Tetragonal Fe3Co4Sn from first principles

Fe3Co4Sn was derived from Fe3Co4Ge (P4/mmm) by replacing Ge by Sn.

Method
VASP relaxed the cell in PBEsol, with PBE PAW potentials (Fe, Co, Sn_d), a 500 eV cutoff, Gaussian smearing of 0.1 eV. That geometry also served for TM (VASP). A copy was also relaxed with the machine-learned potential PET-OMat-S.

Computing times, on virtual CPUs of a shared AMD EPYC server
Method | k-points | One run
PBEsol (VASP) | 10×10×7 | not given
TM (VASP) | 10×10×7 | not given
LAK (VASP) | 10×10×7 | not given
PET-OMat-S | n/a | under 1 s on 1 CPU
PBEsol+DMFT (w2dynamics) | 12×12×8 | 14 min on 16 CPUs
One run is the wall time to compute the 8-atom cell from scratch, at fixed geometry with those k-points, plus any analysis of its bands, orbitals and charges, which differs between methods. DMFT's k-points and times are for primitive cells, which can have fewer atoms, and one run covers its bands and all the iterations of its loop.

The anisotropy is the energy with the spins across an axis, as a mean over such directions, less that with them along it. Here that axis is the crystal's main axis of symmetry. It is the spin-orbit part alone, with no dipolar or shape energy, for a perfectly ordered crystal at 0 K, from the magnetic force theorem on a finer k-mesh than the one listed (in the first method, 16×16×11). In tests on 17 metals, PBEsol gave the measured sign for 16, but came within a factor of two for only 10. TM is Tao and Mo's meta-GGA, which comes from an expansion of the density matrix. The spins were started parallel, and another order may lie lower.

Properties
Property | PBEsol | PET-OMat-S | TM
Formation energy (eV/atom) | −0.009 | −0.021 | n/a
Spin moment per atom (μB) | 1.78 | n/a | 1.85
Volume per atom (Å³) | 11.91 | 12.48 | n/a
Magnetocrystalline anisotropy (positive for an easy axis), in meV/atom | −0.013 | n/a | n/a

It has no band gap in PBEsol, and the states at the Fermi level are mainly Fe d and Co d. Dynamical mean-field theory (PBEsol+DMFT in w2dynamics; U = 7.3 eV and J = 0.88 eV on Co d; U = 6.6 eV and J = 0.82 eV on Fe d) describes the paramagnet at 600 K. Such results depend on U and J. The paramagnet is a bad metal, in which d electrons of Fe scatter too strongly to form quasiparticles, so it has no mass enhancement. It has unscreened d moments of up to 2.5 μB.

Stability
At 0 K, PET-OMat-S finds no imaginary vibration in a supercell of 64 atoms.

Structure
data_Fe3Co4Sn
_symmetry_space_group_name_H-M 'P4/mmm'
_symmetry_Int_Tables_number 123
_cell_length_a 4.022
_cell_length_b 4.022
_cell_length_c 5.887
_cell_angle_alpha 90
_cell_angle_beta 90
_cell_angle_gamma 90
loop_
_atom_site_label
_atom_site_fract_x
_atom_site_fract_y
_atom_site_fract_z
Fe1 0 0 0
Fe2 0 0 0.5
Fe3 0.5 0.5 0
Co1 0 0.5 0.2298
Sn1 0.5 0.5 0.5